Computed properties of Ta3Ir2PdGaAlIn (Pm)

Ta3Ir2PdGaAlIn was modelled from Ti3Ir2PdGaAl2 (Amm2) by replacing Ti by Ta, then replacing 50% of the Al by In in an ordered pattern.

The geometry is from r2SCAN (VASP, 450 eV cutoff) under symmetry constraints. Values from the machine-learned potential PET-OMAD-S follow a separate relaxation.

Computing times, on virtual CPUs of a shared Intel Xeon server
Method | k-points | One run
r2SCAN (VASP) | 10×5×5 | not given
r2SCAN (GPAW) | 10×5×5 | 4.6 min on 8 CPUs
MN15-L (VASP) | 10×5×5 | not given
PET-OMAD-S | n/a | under 1 s on 1 CPU
One run is the wall time to compute the 9-atom cell from scratch, at fixed geometry with those k-points, plus any analysis of its bands, orbitals and charges, which differs between methods.

The density of states is a broadened average over interpolated bands, and can be 20% or more from the value at the Fermi level itself. The k-mesh alone can make changes of about 3% in the density of states, so its trend here is hardly resolved.

The crystal is monoclinic, Pm (No. 6), with a = 7.556 Å, b = 2.928 Å, c = 7.586 Å, β = 119.8°. Its sites are In 1b (0.887, 1/2, 0.606); Al 1b (0.610, 1/2, 0.895); Ta 1a (0.988, 0, 0.989), 1a (0.600, 0, 0.222), 1a (0.230, 0, 0.601); Ga 1b (0.315, 1/2, 0.310); Pd 1a (0.586, 0, 0.605); Ir 1b (0.279, 1/2, 0.936), 1b (0.937, 1/2, 0.267).

At 0 K, PET-OMAD-S finds no imaginary vibration in a supercell of 36 atoms. Its r2SCAN energy of mixing from Ta3Ir2PdGaAl2 and Ta3Ir2PdGaIn2 in the Amm2 structure is +5 meV/atom.

Property | r2SCAN | PET-OMAD-S
Formation energy (eV/atom) | −0.487 | −0.468
Volume per atom (Å³) | 16.18 | 15.90
Bulk modulus (GPa) | n/a | 206
Density of states within 0.4 eV of E_F (states/eV per atom) | 0.46 | n/a

It has no band gap in r2SCAN, and the states at the Fermi level are mainly Ta d and Ir d.